Relaxed structures: GeSi4C5

In GeSi4C5, every Si atom was replaced by Sn or Pb. Each began in the structure of GeSi4C5, and the atoms and the lattice relaxed within its symmetry.

GeSn4C5 (R3m), unstable to distortion according to a learned potential, relaxed in PBEsol (VASP):
{"group": "R3m", "cell": {"a": 3.219, "c": 52.008}, "sites": [["C", "3a", 0, 0, 0.0289], ["C", "3a", 0, 0, 0.0563], ["C", "3a", 0, 0, 0.4512], ["C", "3a", 0, 0, 0.795], ["C", "3a", 0, 0, 0.8234], ["Ge", "3a", 0, 0, 0.1714], ["Sn", "3a", 0, 0, 0.2235], ["Sn", "3a", 0, 0, 0.4097], ["Sn", "3a", 0, 0, 0.6171], ["Sn", "3a", 0, 0, 0.6735]]}

GePb4C5 (R3m), unstable to distortion according to a learned potential, relaxed in PBEsol (VASP):
{"group": "R3m", "cell": {"a": 3.238, "c": 56.513}, "sites": [["C", "3a", 0, 0, 0.1764], ["C", "3a", 0, 0, 0.2025], ["C", "3a", 0, 0, 0.5449], ["C", "3a", 0, 0, 0.9446], ["C", "3a", 0, 0, 0.9677], ["Ge", "3a", 0, 0, 0.8294], ["Pb", "3a", 0, 0, 0.3287], ["Pb", "3a", 0, 0, 0.39], ["Pb", "3a", 0, 0, 0.5865], ["Pb", "3a", 0, 0, 0.7793]]}
